Relaxed structures: Sc2S2BrI

In Sc2S2BrI, every Sc atom was replaced by Ga, Y, In or Lu. Each began in the structure of Sc2S2BrI, and the atoms and the lattice relaxed within its symmetry.

Sc2S2BrI (Pmm2), relaxed in LDA (GPAW):
{"group": "Pmm2", "cell": {"a": 3.744, "b": 5.001, "c": 8.183}, "sites": [["Br", "1c", 0.5, 0, 0.771], ["I", "1b", 0, 0.5, 0.4919], ["S", "1b", 0, 0.5, 0.0269], ["S", "1c", 0.5, 0, 0.2054], ["Sc", "1a", 0, 0, 0.9961], ["Sc", "1d", 0.5, 0.5, 0.2347]]}

Sc2S2BrI (Pmm2), relaxed in HSE06+D3(BJ) (our DFT code):
{"group": "Pmm2", "cell": {"a": 3.784, "b": 5.044, "c": 8.169}, "sites": [["Br", "1c", 0.5, 0, 0.7679], ["I", "1b", 0, 0.5, 0.495], ["S", "1b", 0, 0.5, 0.0268], ["S", "1c", 0.5, 0, 0.2054], ["Sc", "1a", 0, 0, 0.9938], ["Sc", "1d", 0.5, 0.5, 0.2373]]}

Ga2S2BrI (Pmm2), relaxed in rVV10 (our DFT code):
{"group": "Pmm2", "cell": {"a": 3.692, "b": 5.144, "c": 8.097}, "sites": [["Br", "1c", 0.5, 0, 0.7693], ["Ga", "1a", 0, 0, 0.0004], ["Ga", "1d", 0.5, 0.5, 0.2338], ["I", "1b", 0, 0.5, 0.4906], ["S", "1b", 0, 0.5, 0.0326], ["S", "1c", 0.5, 0, 0.1994]]}

Ga2S2BrI (Pmm2), relaxed in LDA (GPAW):
{"group": "Pmm2", "cell": {"a": 3.594, "b": 4.938, "c": 8.015}, "sites": [["Br", "1c", 0.5, 0, 0.7729], ["Ga", "1a", 0, 0, 0.9986], ["Ga", "1d", 0.5, 0.5, 0.2353], ["I", "1b", 0, 0.5, 0.4873], ["S", "1b", 0, 0.5, 0.0336], ["S", "1c", 0.5, 0, 0.1985]]}

Ga2S2BrI (Pmm2), relaxed in HSE06+D3(BJ) (our DFT code):
{"group": "Pmm2", "cell": {"a": 3.593, "b": 4.948, "c": 8.031}, "sites": [["Br", "1c", 0.5, 0, 0.7753], ["Ga", "1a", 0, 0, 0.9999], ["Ga", "1d", 0.5, 0.5, 0.2341], ["I", "1b", 0, 0.5, 0.4848], ["S", "1b", 0, 0.5, 0.0339], ["S", "1c", 0.5, 0, 0.1982]]}

Y2S2BrI (Pmm2), relaxed in rVV10 (our DFT code):
{"group": "Pmm2", "cell": {"a": 4.148, "b": 5.391, "c": 8.476}, "sites": [["Br", "1c", 0.5, 0, 0.7524], ["I", "1b", 0, 0.5, 0.5118], ["S", "1b", 0, 0.5, 0.0339], ["S", "1c", 0.5, 0, 0.1981], ["Y", "1a", 0, 0, 0.9817], ["Y", "1d", 0.5, 0.5, 0.2482]]}

Y2S2BrI (Pmm2), relaxed in LDA (GPAW):
{"group": "Pmm2", "cell": {"a": 4.029, "b": 5.27, "c": 8.325}, "sites": [["Br", "1c", 0.5, 0, 0.7544], ["I", "1b", 0, 0.5, 0.5099], ["S", "1b", 0, 0.5, 0.0337], ["S", "1c", 0.5, 0, 0.1984], ["Y", "1a", 0, 0, 0.983], ["Y", "1d", 0.5, 0.5, 0.2469]]}

Y2S2BrI (Pmm2), relaxed in HSE06+D3(BJ) (our DFT code):
{"group": "Pmm2", "cell": {"a": 4.079, "b": 5.317, "c": 8.271}, "sites": [["Br", "1c", 0.5, 0, 0.7504], ["I", "1b", 0, 0.5, 0.5138], ["S", "1b", 0, 0.5, 0.0322], ["S", "1c", 0.5, 0, 0.1999], ["Y", "1a", 0, 0, 0.9808], ["Y", "1d", 0.5, 0.5, 0.249]]}

In2S2BrI (Pmm2), relaxed in rVV10 (our DFT code):
{"group": "Pmm2", "cell": {"a": 3.943, "b": 5.419, "c": 8.172}, "sites": [["Br", "1c", 0.5, 0, 0.751], ["I", "1b", 0, 0.5, 0.5099], ["In", "1a", 0, 0, 0.9896], ["In", "1d", 0.5, 0.5, 0.2442], ["S", "1b", 0, 0.5, 0.0274], ["S", "1c", 0.5, 0, 0.204]]}

In2S2BrI (Pmm2), relaxed in LDA (GPAW):
{"group": "Pmm2", "cell": {"a": 3.823, "b": 5.237, "c": 8.017}, "sites": [["Br", "1c", 0.5, 0, 0.7538], ["I", "1b", 0, 0.5, 0.5075], ["In", "1a", 0, 0, 0.9897], ["In", "1d", 0.5, 0.5, 0.2437], ["S", "1b", 0, 0.5, 0.0277], ["S", "1c", 0.5, 0, 0.2037]]}

In2S2BrI (Pmm2), relaxed in HSE06+D3(BJ) (our DFT code):
{"group": "Pmm2", "cell": {"a": 3.837, "b": 5.258, "c": 8.046}, "sites": [["Br", "1c", 0.5, 0, 0.7558], ["I", "1b", 0, 0.5, 0.5053], ["In", "1a", 0, 0, 0.9907], ["In", "1d", 0.5, 0.5, 0.2429], ["S", "1b", 0, 0.5, 0.0269], ["S", "1c", 0.5, 0, 0.2046]]}

Lu2S2BrI (Pmm2), relaxed in rVV10 (our DFT code):
{"group": "Pmm2", "cell": {"a": 4.037, "b": 5.3, "c": 8.459}, "sites": [["Br", "1c", 0.5, 0, 0.7586], ["I", "1b", 0, 0.5, 0.5047], ["Lu", "1a", 0, 0, 0.9866], ["Lu", "1d", 0.5, 0.5, 0.244], ["S", "1b", 0, 0.5, 0.0314], ["S", "1c", 0.5, 0, 0.2008]]}

Lu2S2BrI (Pmm2), relaxed in LDA (GPAW):
{"group": "Pmm2", "cell": {"a": 3.91, "b": 5.179, "c": 8.293}, "sites": [["Br", "1c", 0.5, 0, 0.7612], ["I", "1b", 0, 0.5, 0.5021], ["Lu", "1a", 0, 0, 0.989], ["Lu", "1d", 0.5, 0.5, 0.2416], ["S", "1b", 0, 0.5, 0.0294], ["S", "1c", 0.5, 0, 0.2029]]}

Lu2S2BrI (Pmm2), relaxed in HSE06+D3(BJ) (our DFT code):
{"group": "Pmm2", "cell": {"a": 3.977, "b": 5.24, "c": 8.255}, "sites": [["Br", "1c", 0.5, 0, 0.7561], ["I", "1b", 0, 0.5, 0.5074], ["Lu", "1a", 0, 0, 0.9855], ["Lu", "1d", 0.5, 0.5, 0.2449], ["S", "1b", 0, 0.5, 0.029], ["S", "1c", 0.5, 0, 0.2032]]}

Y2S2BrI (Pmm2), held on the lattice of Sc2S2BrI, relaxed in r2SCAN+D3(BJ) (our DFT code):
{"group": "Pmm2", "cell": {"a": 3.826, "b": 5.076, "c": 8.473}, "sites": [["Br", "1c", 0.5, 0, 0.7413], ["I", "1b", 0, 0.5, 0.5219], ["S", "1b", 0, 0.5, 0.0328], ["S", "1c", 0.5, 0, 0.1992], ["Y", "1a", 0, 0, 0.9737], ["Y", "1d", 0.5, 0.5, 0.2573]]}

Y2S2BrI (Pmm2), held on the lattice of Sc2S2BrI, relaxed in rVV10 (our DFT code):
{"group": "Pmm2", "cell": {"a": 3.861, "b": 5.116, "c": 8.373}, "sites": [["Br", "1c", 0.5, 0, 0.7355], ["I", "1b", 0, 0.5, 0.5276], ["S", "1b", 0, 0.5, 0.0291], ["S", "1c", 0.5, 0, 0.2029], ["Y", "1a", 0, 0, 0.9728], ["Y", "1d", 0.5, 0.5, 0.2582]]}

Y2S2BrI (Pmm2), held on the lattice of Sc2S2BrI, relaxed in LDA (GPAW):
{"group": "Pmm2", "cell": {"a": 3.744, "b": 5.001, "c": 8.182}, "sites": [["Br", "1c", 0.5, 0, 0.7341], ["I", "1b", 0, 0.5, 0.5291], ["S", "1b", 0, 0.5, 0.0289], ["S", "1c", 0.5, 0, 0.2032], ["Y", "1a", 0, 0, 0.9728], ["Y", "1d", 0.5, 0.5, 0.258]]}

Y2S2BrI (Pmm2), held on the lattice of Sc2S2BrI, relaxed in HSE06+D3(BJ) (our DFT code):
{"group": "Pmm2", "cell": {"a": 3.784, "b": 5.044, "c": 8.167}, "sites": [["Br", "1c", 0.5, 0, 0.7325], ["I", "1b", 0, 0.5, 0.5305], ["S", "1b", 0, 0.5, 0.0275], ["S", "1c", 0.5, 0, 0.2047], ["Y", "1a", 0, 0, 0.9716], ["Y", "1d", 0.5, 0.5, 0.2592]]}
